Relaxed structures: SmKO2

In SmKO2, every Sm atom was replaced by Ga or La. Each began in the structure of SmKO2, and the atoms and the lattice relaxed within its symmetry.

SmKO2 (P63/mmc), spin-polarized, unstable to distortion according to a learned potential, relaxed in PBEsol (VASP):
{"group": "P6_3/mmc", "cell": {"a": 3.577, "c": 14.144}, "sites": [["K", "2c", "1/3", "2/3", 0.25], ["O", "4f", "1/3", "2/3", 0.0768], ["Sm", "2a", 0, 0, 0]]}

LaKO2 (P63/mmc), held on the lattice of SmKO2, relaxed in PBEsol (VASP):
{"group": "P6_3/mmc", "cell": {"a": 3.577, "c": 14.144}, "sites": [["K", "2c", "1/3", "2/3", 0.25], ["La", "2a", 0, 0, 0], ["O", "4f", "1/3", "2/3", 0.083]]}
